Computed properties of C24H15F6O8NS8 (P-1)

C24H15F6O8NS8 was modelled from C24H15F6O8PS8 (P-1) by replacing P by N.

HSE06+D3: hybrid DFT (VASP), gave the structure
r2SCAN+D3(BJ): meta-GGA DFT (our DFT code), relaxed for itself

Computing times, on virtual CPUs of a shared AMD EPYC server
Method | k-points | One run
HSE06+D3 (VASP) | 2×2×2 | not given
r2SCAN+D3(BJ) (our DFT code) | 3×3×2 | 91 s on 2 CPUs
r2SCAN+rVV10 (our DFT code) | 3×3×2 | 40 s on 2 CPUs
revM06 (VASP) | 2×2×1 | not given
One run is the wall time to compute the 62-atom cell from scratch, at fixed geometry with those k-points, plus any analysis of its bands, orbitals and charges, which differs between methods. Semilocal runs correct the energies, forces and stresses of HSE06+D3 (VASP) for a coarse k-mesh, and a single run's time leaves them out.

A machine-learned potential finds that this structure, once disturbed, distorts and gains at least 33 meV per atom. The formation energy's elemental references include diamond-cubic C and the S8 molecule. HSE06+D3 (VASP): In tests on layered crystals, this functional mostly had a layer's own lattice within 1%, but put the layers 2 to 3% too far apart. The HSE06+D3 k-mesh is coarse, which can put its gap about 0.05 eV off.

The crystal is triclinic (P-1). Its primitive cell in extended XYZ format, in Å:
62
Lattice="7.4462 0.0867 0.2153 2.0325 9.3596 -0.1499 1.2131 3.9386 9.4642" pbc="T T T"
H 6.862 11.641 8.919
H 3.83 1.744 0.611
H 7.153 7.215 0.313
H 3.539 6.169 9.216
H 6.202 9.051 1.487
H 4.49 4.334 8.042
H 4.583 8.266 1.586
H 6.109 5.119 7.943
H 9.397 10.624 8.167
H 1.295 2.761 1.363
H 7.761 7.611 4.553
H 2.93 5.774 4.977
H 1.016 4.68 -0.075
H 8.59 5.998 7.66
H 2.101 7.387 1.869
C 8.63 10.473 6.189
C 2.062 2.912 3.341
C 5.722 5.4 1.648
C 4.97 7.984 7.882
C 6.036 6.155 2.751
C 4.656 7.23 6.778
C 6.163 2.596 4.323
C 4.528 10.789 5.206
C 6.051 3.745 3.502
C 4.64 9.64 6.027
C 8.181 9.627 5.141
C 2.511 3.758 4.388
C 8.318 7.727 6.614
C 2.374 5.658 2.916
C 8.832 8.588 7.668
C 1.86 4.797 1.862
C 6.069 7.28 0.361
C 4.622 6.105 9.169
C 5.66 8.109 1.534
C 5.032 5.276 7.996
C 8.993 9.954 7.417
C 1.699 3.431 2.113
C 8.047 8.262 5.364
C 2.645 5.123 4.166
O 9.125 8.029 8.793
O 1.567 5.356 0.737
O 8.122 6.449 6.822
O 2.57 6.936 2.707
O 5.521 5.932 0.453
O 5.171 7.453 9.077
O 6.111 7.475 2.773
O 4.581 5.909 6.757
F 6.186 1.251 0.741
F 4.506 12.134 8.789
F 9.571 12.736 8.256
F 1.121 0.648 1.273
F 1.888 5.12 8.242
F 8.804 8.265 1.288
N 0 0 0
S 5.687 3.708 1.855
S 5.004 9.677 7.675
S 6.331 5.275 4.176
S 4.36 8.11 5.354
S 6.665 2.776 5.943
S 4.027 10.609 3.587
S 7.899 10.382 3.64
S 2.793 3.003 5.89

Method | Band gap (eV) | Formation energy (eV/atom) | Volume per atom (Å³) | Harmonic-mean electron mass (m_e)
HSE06+D3 | 0.80 | n/a | 10.67 | n/a
r2SCAN+D3(BJ) | 0.41 | −0.267 | 10.39 | 3.721

In HSE06+D3 the valence edge is mainly C p and O p; the conduction edge is mainly C p and S p. revM06 typically makes a semiconductor's gap 1.3 eV too wide. The hybrid revM06 in the program VASP disagrees on the band gap, giving 1.97 eV. LMBJ in the program VASP has no result, as it failed a test of convergence. The machine-learned potential SevenNet-l3i5+D3(BJ) has no result, as it relaxes the crystal to another structure.

At 0 K, rVV10 in our DFT code finds it unstable, with imaginary vibration at the zone centre (down to 927i cm⁻¹).